Relaxed structures: In2NP

A uniaxial stress strained In2NP along [1-100]. Positive strain is tensile. Indices refer to the conventional cell of the ordered crystal (P3m1). The atoms and the rest of the lattice relaxed, so that the only stress is the imposed one.

In2NP (P3m1), relaxed in PBE+D3 (CP2K):
{"group": "P3m1", "cell": {"a": 3.86, "c": 6.449}, "sites": [["In", "1a", 0, 0, 0.5395], ["In", "1c", "2/3", "1/3", 0.9712], ["N", "1a", 0, 0, 0.8794], ["P", "1c", "2/3", "1/3", 0.37]]}

In2NP (P3m1), -0.8% uniaxial strain along [1-100], relaxed in PBEsol (VASP):
{"group": "Cm", "cell": {"a": 6.561, "b": 3.833, "c": 6.387, "beta": 90.08}, "sites": [["In", "2a", 0.0006, 0, 0.5407], ["In", "2a", 0.167, 0.5, 0.9703], ["N", "2a", 0.0011, 0, 0.8794], ["P", "2a", 0.1647, 0.5, 0.3695]]}

In2NP (P3m1), -0.8% uniaxial strain along [1-100], relaxed in PBE+D3 (CP2K):
{"group": "Cm", "cell": {"a": 6.631, "b": 3.874, "c": 6.458, "beta": 90.09}, "sites": [["In", "2a", 0.0005, 0, 0.5398], ["In", "2a", 0.1671, 0.5, 0.9714], ["N", "2a", 0.0011, 0, 0.8792], ["P", "2a", 0.1647, 0.5, 0.3696]]}

In2NP (P3m1), +0.8% uniaxial strain along [1-100], relaxed in PBEsol (VASP):
{"group": "Cm", "cell": {"a": 6.666, "b": 3.804, "c": 6.368, "beta": 90.09}, "sites": [["In", "2a", 0.0005, 0, 0.5399], ["In", "2a", 0.3338, 0, 0.9699], ["N", "2a", 0.0011, 0, 0.8798], ["P", "2a", 0.3313, 0, 0.3703]]}

In2NP (P3m1), +0.8% uniaxial strain along [1-100], relaxed in PBE+D3 (CP2K):
{"group": "Cm", "cell": {"a": 6.738, "b": 3.845, "c": 6.44, "beta": 90.1}, "sites": [["In", "2a", 0.0003, 0, 0.5391], ["In", "2a", 0.334, 0, 0.971], ["N", "2a", 0.0011, 0, 0.8795], ["P", "2a", 0.3312, 0, 0.3704]]}

In2NP (P3m1), +1.6% uniaxial strain along [1-100], relaxed in PBEsol (VASP):
{"group": "Cm", "cell": {"a": 6.719, "b": 3.79, "c": 6.359, "beta": 90.19}, "sites": [["In", "2a", 0.0008, 0, 0.5396], ["In", "2a", 0.3345, 0, 0.9697], ["N", "2a", 0.0022, 0, 0.88], ["P", "2a", 0.3292, 0, 0.3707]]}

In2NP (P3m1), +1.6% uniaxial strain along [1-100], relaxed in PBE+D3 (CP2K):
{"group": "Cm", "cell": {"a": 6.792, "b": 3.832, "c": 6.431, "beta": 90.19}, "sites": [["In", "2a", 0.0006, 0, 0.5388], ["In", "2a", 0.3346, 0, 0.9708], ["N", "2a", 0.0022, 0, 0.8797], ["P", "2a", 0.3292, 0, 0.3708]]}

In2NP (P3m1), +1.6% uniaxial strain along [1-100], other dimensions held, relaxed in PBEsol (VASP):
{"group": "Cm", "cell": {"a": 6.719, "b": 3.818, "c": 6.378, "beta": 90.0}, "sites": [["In", "2a", 0.0007, 0, 0.4606], ["In", "2a", 0.3337, 0, 0.0303], ["N", "2a", 0.0012, 0, 0.1204], ["P", "2a", 0.331, 0, 0.6288]]}

In2NP (P3m1), +1.6% uniaxial strain along [1-100], other dimensions held, relaxed in PBE+D3 (CP2K):
{"group": "Cm", "cell": {"a": 6.792, "b": 3.86, "c": 6.448, "beta": 90.0}, "sites": [["In", "2a", 0.0006, 0, 0.4614], ["In", "2a", 0.3339, 0, 0.0292], ["N", "2a", 0.0012, 0, 0.1206], ["P", "2a", 0.3309, 0, 0.6287]]}
